Relaxed structures: LiTi3O6

In LiTi3O6, every Ti atom was replaced by Zr or Hf. Each began in the structure of LiTi3O6, and the atoms and the lattice relaxed within its symmetry.

LiTi3O6 (Cm), spin-polarized, relaxed in r2SCAN (VASP):
{"group": "Cm", "cell": {"a": 14.113, "b": 2.947, "c": 4.951, "beta": 92.27}, "sites": [["Li", "2a", 0.0018, 0, 0], ["O", "2a", 0.0146, 0, 0.6324], ["O", "2a", 0.0545, 0.5, 0.2249], ["O", "2a", 0.1907, 0.5, 0.6261], ["O", "2a", 0.2183, 0, 0.1225], ["O", "2a", 0.3557, 0, 0.7575], ["O", "2a", 0.386, 0.5, 0.2347], ["Ti", "2a", 0.1327, 0, 0.4171], ["Ti", "2a", 0.2822, 0.5, 0.9343], ["Ti", "2a", 0.4378, 0, 0.4618]]}

LiTi3O6 (Cm), spin-polarized, relaxed in PBEsol (VASP):
{"group": "Cm", "cell": {"a": 14.021, "b": 2.927, "c": 4.96, "beta": 92.27}, "sites": [["Li", "2a", 0.0011, 0, 0.9987], ["O", "2a", 0.0151, 0, 0.6321], ["O", "2a", 0.0546, 0.5, 0.2251], ["O", "2a", 0.1911, 0.5, 0.623], ["O", "2a", 0.2178, 0, 0.1183], ["O", "2a", 0.3562, 0, 0.7612], ["O", "2a", 0.3852, 0.5, 0.2382], ["Ti", "2a", 0.1328, 0, 0.417], ["Ti", "2a", 0.2825, 0.5, 0.9352], ["Ti", "2a", 0.438, 0, 0.4624]]}

LiZr3O6 (Cm), relaxed in PBEsol (VASP):
{"group": "Cm", "cell": {"a": 15.092, "b": 3.168, "c": 5.197, "beta": 91.34}, "sites": [["Li", "2a", 0.0085, 0, 0.9969], ["O", "2a", 0.0107, 0, 0.6348], ["O", "2a", 0.0544, 0.5, 0.224], ["O", "2a", 0.1864, 0.5, 0.6488], ["O", "2a", 0.2222, 0, 0.141], ["O", "2a", 0.35, 0, 0.7439], ["O", "2a", 0.3918, 0.5, 0.2073], ["Zr", "2a", 0.1313, 0, 0.4287], ["Zr", "2a", 0.2827, 0.5, 0.9363], ["Zr", "2a", 0.4362, 0, 0.4496]]}

LiHf3O6 (Cm), unstable to distortion according to a learned potential, relaxed in PBEsol (VASP):
{"group": "Cm", "cell": {"a": 14.88, "b": 3.136, "c": 5.16, "beta": 91.38}, "sites": [["Hf", "2a", 0.1314, 0, 0.4265], ["Hf", "2a", 0.2828, 0.5, 0.936], ["Hf", "2a", 0.4366, 0, 0.4523], ["Li", "2a", 0.008, 0, 0.9975], ["O", "2a", 0.0118, 0, 0.6357], ["O", "2a", 0.054, 0.5, 0.2246], ["O", "2a", 0.1883, 0.5, 0.6414], ["O", "2a", 0.2204, 0, 0.133], ["O", "2a", 0.3514, 0, 0.7501], ["O", "2a", 0.3894, 0.5, 0.2141]]}

LiHf3O6 (Cm), held on the lattice of LiTi3O6, relaxed in r2SCAN (VASP):
{"group": "Cm", "cell": {"a": 14.112, "b": 2.947, "c": 4.952, "beta": 92.31}, "sites": [["Hf", "2a", 0.0624, 0.5, 0.5169], ["Hf", "2a", 0.2177, 0, 0.0663], ["Hf", "2a", 0.3663, 0.5, 0.5977], ["Li", "2a", 0.0108, 0, 0.999], ["O", "2a", 0.1226, 0.5, 0.1646], ["O", "2a", 0.1291, 0, 0.7278], ["O", "2a", 0.2818, 0, 0.4333], ["O", "2a", 0.3045, 0.5, 0.9511], ["O", "2a", 0.4565, 0, 0.7902], ["O", "2a", 0.4739, 0.5, 0.3418]]}

LiHf3O6 (Cm), held on the lattice of LiTi3O6, relaxed in PBEsol (VASP):
{"group": "Cm", "cell": {"a": 14.021, "b": 2.927, "c": 4.96, "beta": 92.27}, "sites": [["Hf", "2a", 0.1341, 0, 0.401], ["Hf", "2a", 0.2824, 0.5, 0.9334], ["Hf", "2a", 0.4373, 0, 0.4847], ["Li", "2a", 0.4879, 0.5, 0.0003], ["O", "2a", 0.027, 0, 0.659], ["O", "2a", 0.0436, 0.5, 0.211], ["O", "2a", 0.1934, 0, 0.0433], ["O", "2a", 0.2195, 0.5, 0.5645], ["O", "2a", 0.3698, 0.5, 0.2731], ["O", "2a", 0.3793, 0, 0.841]]}
